Monoclinic Ra2SrWO6 from first principles

This crystal was modelled from Ba2SrWO6 (C2/m) by replacing Ba by Cd, then replacing Cd by Ra.

Our DFT code relaxed the cell in r2SCAN, with our DFT code's soft PAW datasets, plane waves to 540 eV, Gaussian smearing of 0.02 eV. That geometry also served for the hybrid HSE06 (our DFT code) and the hybrid DD-RSH-CAM+SOC (our DFT code). A copy was also relaxed with PBEsol (our DFT code).

Computing times, on virtual CPUs of a shared AMD EPYC server
Method | k-points | One run
r2SCAN (our DFT code) | 5×5×6 | 80 s on 1 CPU
PBEsol (our DFT code) | 5×5×6 | 68 s on 1 CPU
LAK (VASP) | 5×5×6 | not given
TASK (VASP) | 5×5×6 | not given
HSE06 (our DFT code) | 3×3×3 | 73 s on 1 CPU
DD-RSH-CAM+SOC (our DFT code) | 3×3×3 | 11 min on 4 CPUs
One run is the wall time to compute the 10-atom cell from scratch, at fixed geometry with those k-points, plus any analysis of its bands, orbitals and charges, which differs between methods. One run of DD-RSH-CAM+SOC (our DFT code) leaves out the run for its permittivity.

DD-RSH-CAM is a range-separated dielectric-dependent hybrid on PBE, with full exact exchange at short range and a share 1/ε∞ at long range. Its range is here the published mean, and isn't fitted. By the cell's electronic permittivity in r2SCAN, 1/ε∞ is 24.3%.

The crystal is monoclinic (C2/m). Its primitive cell in fractional coordinates:
a, b, c = 6.134, 6.134, 6.174 Å; α, β, γ = 120.09°, 120.09°, 59.93°
O 0.2795 0.2795 0.2364
O 0.7205 0.7205 0.7636
O 0.7447 0.2997 0.3028
O 0.2553 0.7003 0.6972
O 0.7003 0.2553 0.6972
O 0.2997 0.7447 0.3028
Sr 0 0 0
Ra 0.2494 0.2494 0.7484
Ra 0.7506 0.7506 0.2516
W 0.5 0.5 0.5

Property | Method and value
Band gap (eV) | r2SCAN gives 3.30, HSE06 gives 4.28, PBEsol gives 2.86, DD-RSH-CAM+SOC gives 5.58
Formation energy (eV/atom) | r2SCAN gives −2.944, PBEsol gives −2.768
Volume per atom (Å³) | r2SCAN gives 16.39, PBEsol gives 16.05
Mean static permittivity | r2SCAN gives 26.9, PBEsol gives 28.3
Bulk modulus (GPa) | PBEsol gives 112
Harmonic-mean electron mass (m_e) | PBEsol gives 0.702
Long-wavelength refractive index | r2SCAN gives 2.03, PBEsol gives 2.13
Shear modulus (GPa) | PBEsol gives 24

In r2SCAN the valence edge is mainly O p.

At 0 K, r2SCAN finds no imaginary vibration at the zone centre, though the machine-learned potential PET-MAD-S 1.6 finds it unstable, with imaginary vibration at the zone centre (down to 32i cm⁻¹).